Relaxed structures: Hf2ZrRhAu2Al3

Films of Hf2ZrRhAu2Al3 with (010) faces were cut to different thicknesses. Each has the bulk's composition, and bare surfaces. Indices refer to the conventional cell of the ordered crystal (Amm2). On the hexagonal axes of the simpler crystal in which Zr and Hf aren't told apart, (010) is of the type {10-10}. The in-plane lattice was held at the bulk's, and all atoms relaxed.

The (010) surface of Hf2ZrRhAu2Al3 (Amm2), 5.8 Å film, relaxed in r2SCAN:
9
Lattice="4.1048 0 0 0 6.6944 0 0 0 17.7601" pbc="T T F"
Hf 0 3.371 6.676
Au 2.052 1.406 7.023
Al 2.052 5.512 7.385
Zr 0 0.656 8.88
Al 2.052 3.17 8.88
Rh 0 4.612 8.88
Al 2.052 5.512 10.375
Au 2.052 1.406 10.737
Hf 0 3.371 11.084

The (010) surface of Hf2ZrRhAu2Al3 (Amm2), 5.8 Å film, relaxed in PBEsol:
9
Lattice="4.0708 0 0 0 6.6719 0 0 0 17.7601" pbc="T T F"
Hf 0 3.347 6.685
Au 2.035 1.401 7.012
Al 2.035 5.501 7.386
Zr 0 0.678 8.88
Al 2.035 3.143 8.88
Rh 0 4.601 8.88
Al 2.035 5.501 10.374
Au 2.035 1.401 10.749
Hf 0 3.347 11.075

The (010) surface of Hf2ZrRhAu2Al3 (Amm2), 11.6 Å film, relaxed in r2SCAN:
18
Lattice="4.1048 0 0 0 6.6944 0 0 0 23.5728" pbc="T T F"
Hf 0 3.467 6.72
Au 2.052 1.445 6.987
Al 2.052 5.532 7.409
Zr 0 0.7 8.835
Rh 0 4.631 8.932
Al 2.052 3.118 8.959
Al 2.052 5.498 10.278
Au 2.052 1.334 10.801
Hf 0 3.29 11.321
Hf 0 6.637 12.252
Au 2.052 4.681 12.771
Al 2.052 2.151 13.295
Rh 0 1.284 14.64
Al 2.052 6.466 14.614
Zr 0 4.048 14.737
Al 2.052 2.185 16.164
Au 2.052 4.792 16.586
Hf 0 0.12 16.853

The (010) surface of Hf2ZrRhAu2Al3 (Amm2), 11.6 Å film, relaxed in PBEsol:
18
Lattice="4.0708 0 0 0 6.6719 0 0 0 23.5728" pbc="T T F"
Hf 0 3.44 6.734
Au 2.035 1.436 6.991
Al 2.035 5.518 7.415
Zr 0 0.708 8.84
Rh 0 4.62 8.933
Al 2.035 3.096 8.971
Al 2.035 5.484 10.281
Au 2.035 1.329 10.812
Hf 0 3.287 11.319
Hf 0 6.623 12.254
Au 2.035 4.665 12.761
Al 2.035 2.148 13.292
Rh 0 1.284 14.64
Al 2.035 6.432 14.602
Zr 0 4.044 14.733
Al 2.035 2.182 16.158
Au 2.035 4.772 16.582
Hf 0 0.104 16.838

The (010) surface of Hf2ZrRhAu2Al3 (Amm2), 17.4 Å film, relaxed in r2SCAN:
27
Lattice="4.1048 0 0 0 6.6944 0 0 0 29.3855" pbc="T T F"
Hf 0 3.48 6.721
Au 2.052 1.454 6.986
Al 2.052 5.546 7.409
Zr 0 0.725 8.839
Rh 0 4.641 8.93
Al 2.052 3.131 8.956
Al 2.052 5.524 10.268
Au 2.052 1.349 10.809
Hf 0 3.291 11.31
Hf 0 6.665 12.293
Au 2.052 4.688 12.748
Al 2.052 2.131 13.3
Rh 0 1.315 14.693
Zr 0 4.095 14.693
Al 2.052 6.43 14.693
Al 2.052 2.131 16.086
Au 2.052 4.688 16.637
Hf 0 6.665 17.093
Hf 0 3.291 18.076
Au 2.052 1.349 18.577
Al 2.052 5.524 19.117
Al 2.052 3.131 20.429
Zr 0 0.725 20.547
Rh 0 4.641 20.456
Al 2.052 5.546 21.977
Au 2.052 1.454 22.4
Hf 0 3.48 22.664

The (010) surface of Hf2ZrRhAu2Al3 (Amm2), 17.4 Å film, relaxed in PBEsol:
27
Lattice="4.0708 0 0 0 6.6719 0 0 0 29.3855" pbc="T T F"
Hf 0 3.451 6.744
Au 2.035 1.445 6.997
Al 2.035 5.531 7.425
Zr 0 0.729 8.852
Rh 0 4.628 8.938
Al 2.035 3.107 8.977
Al 2.035 5.508 10.282
Au 2.035 1.342 10.827
Hf 0 3.285 11.316
Hf 0 6.649 12.304
Au 2.035 4.675 12.751
Al 2.035 2.132 13.302
Rh 0 1.315 14.693
Zr 0 4.084 14.693
Al 2.035 6.401 14.693
Al 2.035 2.132 16.083
Au 2.035 4.675 16.634
Hf 0 6.649 17.081
Hf 0 3.285 18.069
Au 2.035 1.342 18.559
Al 2.035 5.508 19.103
Al 2.035 3.107 20.408
Rh 0 4.628 20.447
Zr 0 0.729 20.533
Al 2.035 5.531 21.961
Au 2.035 1.445 22.388
Hf 0 3.451 22.642
